Trigonal Cr2MoRu from first principles

This crystal was derived from V2MoFe (Fm-3m) by replacing V by Cr, then replacing Fe by Ru.

How was it computed?
Structure relaxed by PBEsol in our DFT code. Relaxed separately: the hybrid HSE06 (our DFT code), the machine-learned potential MACE-MPA-0 and r2SCAN (our DFT code).

Computing times, on virtual CPUs of a shared AMD EPYC server
Method | k-points | One run
PBEsol (our DFT code) | 10×10×10 | 58 s on 1 CPU
r2SCAN (our DFT code) | 10×10×10 | 43 s on 1 CPU
SCAN+rVV10 (VASP) | 10×10×10 | not given
HSE06 (our DFT code) | 8×8×8 | 83 s on 8 CPUs
MACE-MPA-0 | n/a | under 1 s on 1 CPU
PBEsol+DMFT (w2dynamics) | 16×16×16 | not given
One run is the wall time to compute the 8-atom cell from scratch, at fixed geometry with those k-points, plus any analysis of its bands, orbitals and charges, which differs between methods. DMFT's k-points and times are for primitive cells, which can have fewer atoms, and one run covers its bands and all the iterations of its loop.

To within 0.02 Å, the relaxed crystal has the higher symmetry Fm-3m. A machine-learned potential finds that this structure, once disturbed, distorts and gains at least 5 meV per atom. In a test of crystals so near a higher symmetry, about one in twenty had stopped over 1 meV per atom short of its minimum. The properties listed below are for a state with no moment on Cr. HSE06 tends to make a metal's bands too wide and its moments too large, so a GGA is often nearer to measurement. The density of states is a broadened average over interpolated bands, and can be 20% or more from the value at the Fermi level itself.

Where are the atoms?
Trigonal, R-3m (No. 166, hexagonal axes), with a = 4.175 Å, c = 10.226 Å
Cr 6c (0, 0, 0.2501)
Ru 3b (0, 0, 1/2)
Mo 3a (0, 0, 0)

What does the calculation predict?
Property | PBEsol | HSE06 | MACE-MPA-0 | r2SCAN
Formation energy (eV/atom) | 0.171 | 0.699 | 0.158 | 0.290
Volume per atom (Å³) | 12.86 | 12.92 | 13.30 | 13.08
Bulk modulus (GPa) | 288 | n/a | 237 | n/a
Density of states within 0.4 eV of E_F (states/eV per atom) | 1.57 | 0.96 | n/a | 1.42
Shear modulus (GPa) | 109 | n/a | 81 | n/a
Debye temperature from elasticity (K) | 477 | n/a | 414 | n/a

It has no band gap in PBEsol, and the states at the Fermi level are mainly Cr d and Ru d. It has none in HSE06 either. Dynamical mean-field theory (PBEsol+DMFT in w2dynamics; U = 4.5 eV and J = 0.7 eV on Cr d; U = 3.2 eV and J = 0.53 eV on Mo d; U = 4.7 eV and J = 0.62 eV on Ru d) describes the paramagnet at 600 K. Such results depend on U and J. The paramagnet is a Fermi liquid. It has a mass enhancement of 1.4 and no large unscreened d moment.

What is known of its stability?
At 0 K, PBEsol finds it unstable, with imaginary vibration at the zone centre (down to 100i cm⁻¹). In PBEsol it is unstable against its elements.